Relaxed structures: TiW7

In TiW7, one Ti atom in 4 was replaced by Zr, Nb or Ag. All runs used one cell of 32 atoms, in which the atoms and the lattice relaxed.

Zr substituting for Ti in TiW7 (P-4m2), 1 in 4, relaxed in r2SCAN:
{"group": "I-4m2", "cell": {"a": 10.155, "c": 10.085}, "sites": [["Ti", "2b", 0, 0, 0.5], ["Ti", "4f", 0, 0.5, 0.5011], ["W", "2c", 0, 0.5, 0.25], ["W", "2d", 0, 0.5, 0.75], ["W", "4e", 0, 0, 0.256], ["W", "8i", 0, 0.2501, 0.6267], ["W", "8i", 0, 0.2535, 0.1279], ["W", "16j", 0.1247, 0.2499, 0.3772], ["W", "16j", 0.1252, 0.2521, 0.8766], ["Zr", "2a", 0, 0, 0]]}

Zr substituting for Ti in TiW7 (P-4m2), 1 in 4, relaxed in PBEsol:
{"group": "I-4m2", "cell": {"a": 10.111, "c": 10.027}, "sites": [["Ti", "2b", 0, 0, 0.5], ["Ti", "4f", 0, 0.5, 0.5009], ["W", "2c", 0, 0.5, 0.25], ["W", "2d", 0, 0.5, 0.75], ["W", "4e", 0, 0, 0.2559], ["W", "8i", 0, 0.2501, 0.6266], ["W", "8i", 0, 0.2533, 0.128], ["W", "16j", 0.1248, 0.2498, 0.3772], ["W", "16j", 0.1252, 0.252, 0.8767], ["Zr", "2a", 0, 0, 0]]}

Zr substituting for Ti in TiW7 (P-4m2), 1 in 4, relaxed in HSE06:
{"group": "I-4m2", "cell": {"a": 10.131, "c": 10.067}, "sites": [["Ti", "2b", 0, 0, 0.5], ["Ti", "4f", 0, 0.5, 0.5016], ["W", "2c", 0, 0.5, 0.25], ["W", "2d", 0, 0.5, 0.75], ["W", "4e", 0, 0, 0.2561], ["W", "8i", 0, 0.25, 0.6267], ["W", "8i", 0, 0.2537, 0.1278], ["W", "16j", 0.1247, 0.2499, 0.3772], ["W", "16j", 0.1251, 0.2521, 0.8767], ["Zr", "2a", 0, 0, 0]]}

Zr substituting for Ti in TiW7 (P-4m2), 1 in 4, relaxed in HSE12s:
{"group": "I-4m2", "cell": {"a": 10.117, "c": 10.058}, "sites": [["Ti", "2b", 0, 0, 0.5], ["Ti", "4f", 0, 0.5, 0.5016], ["W", "2c", 0, 0.5, 0.25], ["W", "2d", 0, 0.5, 0.75], ["W", "4e", 0, 0, 0.2561], ["W", "8i", 0, 0.25, 0.6266], ["W", "8i", 0, 0.2537, 0.1278], ["W", "16j", 0.1247, 0.2499, 0.3772], ["W", "16j", 0.1251, 0.2521, 0.8766], ["Zr", "2a", 0, 0, 0]]}

Nb substituting for Ti in TiW7 (P-4m2), 1 in 4, relaxed in r2SCAN:
{"group": "I-4m2", "cell": {"a": 10.137, "c": 10.065}, "sites": [["Nb", "2a", 0, 0, 0], ["Ti", "2b", 0, 0, 0.5], ["Ti", "4f", 0, 0.5, 0.5001], ["W", "2c", 0, 0.5, 0.25], ["W", "2d", 0, 0.5, 0.75], ["W", "4e", 0, 0, 0.2515], ["W", "8i", 0, 0.2501, 0.6264], ["W", "8i", 0, 0.2513, 0.127], ["W", "16j", 0.1248, 0.25, 0.3768], ["W", "16j", 0.125, 0.251, 0.8765]]}

Nb substituting for Ti in TiW7 (P-4m2), 1 in 4, relaxed in PBEsol:
{"group": "I-4m2", "cell": {"a": 10.095, "c": 10.01}, "sites": [["Nb", "2a", 0, 0, 0], ["Ti", "2b", 0, 0, 0.5], ["Ti", "4f", 0, 0.5, 0.5001], ["W", "2c", 0, 0.5, 0.25], ["W", "2d", 0, 0.5, 0.75], ["W", "4e", 0, 0, 0.2519], ["W", "8i", 0, 0.2501, 0.6264], ["W", "8i", 0, 0.2512, 0.127], ["W", "16j", 0.1248, 0.25, 0.3769], ["W", "16j", 0.125, 0.2509, 0.8765]]}

Nb substituting for Ti in TiW7 (P-4m2), 1 in 4, relaxed in HSE06:
{"group": "I-4m2", "cell": {"a": 10.113, "c": 10.048}, "sites": [["Nb", "2a", 0, 0, 0], ["Ti", "2b", 0, 0, 0.5], ["Ti", "4f", 0, 0.5, 0.5001], ["W", "2c", 0, 0.5, 0.25], ["W", "2d", 0, 0.5, 0.75], ["W", "4e", 0, 0, 0.2512], ["W", "8i", 0, 0.2501, 0.6264], ["W", "8i", 0, 0.2513, 0.1269], ["W", "16j", 0.1247, 0.25, 0.377], ["W", "16j", 0.125, 0.251, 0.8766]]}

Nb substituting for Ti in TiW7 (P-4m2), 1 in 4, relaxed in HSE12s:
{"group": "I-4m2", "cell": {"a": 10.099, "c": 10.038}, "sites": [["Nb", "2a", 0, 0, 0], ["Ti", "2b", 0, 0, 0.5], ["Ti", "4f", 0, 0.5, 0.5002], ["W", "2c", 0, 0.5, 0.25], ["W", "2d", 0, 0.5, 0.75], ["W", "4e", 0, 0, 0.251], ["W", "8i", 0, 0.2501, 0.6264], ["W", "8i", 0, 0.2514, 0.127], ["W", "16j", 0.1247, 0.25, 0.3769], ["W", "16j", 0.1249, 0.251, 0.8766]]}

Ag substituting for Ti in TiW7 (P-4m2), 1 in 4, relaxed in r2SCAN:
{"group": "I-4m2", "cell": {"a": 10.114, "c": 10.085}, "sites": [["Ag", "2a", 0, 0, 0], ["Ti", "2b", 0, 0, 0.5], ["Ti", "4f", 0, 0.5, 0.0019], ["W", "2c", 0, 0.5, 0.25], ["W", "2d", 0, 0.5, 0.75], ["W", "4e", 0, 0, 0.2559], ["W", "8i", 0, 0.2476, 0.126], ["W", "8i", 0, 0.2501, 0.6251], ["W", "16j", 0.1243, 0.2504, 0.3759], ["W", "16j", 0.1259, 0.251, 0.8744]]}

Ag substituting for Ti in TiW7 (P-4m2), 1 in 4, relaxed in PBEsol:
{"group": "I-4m2", "cell": {"a": 10.073, "c": 10.026}, "sites": [["Ag", "2a", 0, 0, 0], ["Ti", "2b", 0, 0, 0.5], ["Ti", "4f", 0, 0.5, 0.0017], ["W", "2c", 0, 0.5, 0.25], ["W", "2d", 0, 0.5, 0.75], ["W", "4e", 0, 0, 0.2562], ["W", "8i", 0, 0.2478, 0.126], ["W", "8i", 0, 0.2502, 0.625], ["W", "16j", 0.1244, 0.2505, 0.3759], ["W", "16j", 0.1258, 0.2511, 0.8746]]}

Ag substituting for Ti in TiW7 (P-4m2), 1 in 4, relaxed in HSE06:
{"group": "I-4m2", "cell": {"a": 10.093, "c": 10.068}, "sites": [["Ag", "2a", 0, 0, 0], ["Ti", "2b", 0, 0, 0.5], ["Ti", "4f", 0, 0.5, 0.0023], ["W", "2c", 0, 0.5, 0.25], ["W", "2d", 0, 0.5, 0.75], ["W", "4e", 0, 0, 0.2561], ["W", "8i", 0, 0.2475, 0.1259], ["W", "8i", 0, 0.2502, 0.6251], ["W", "16j", 0.1241, 0.2502, 0.376], ["W", "16j", 0.126, 0.2511, 0.8742]]}

Ag substituting for Ti in TiW7 (P-4m2), 1 in 4, relaxed in HSE12s:
{"group": "I-4m2", "cell": {"a": 10.079, "c": 10.059}, "sites": [["Ag", "2a", 0, 0, 0], ["Ti", "2b", 0, 0, 0.5], ["Ti", "4f", 0, 0.5, 0.0024], ["W", "2c", 0, 0.5, 0.25], ["W", "2d", 0, 0.5, 0.75], ["W", "4e", 0, 0, 0.2562], ["W", "8i", 0, 0.2474, 0.1259], ["W", "8i", 0, 0.2502, 0.6251], ["W", "16j", 0.1241, 0.2503, 0.3759], ["W", "16j", 0.126, 0.2511, 0.8741]]}
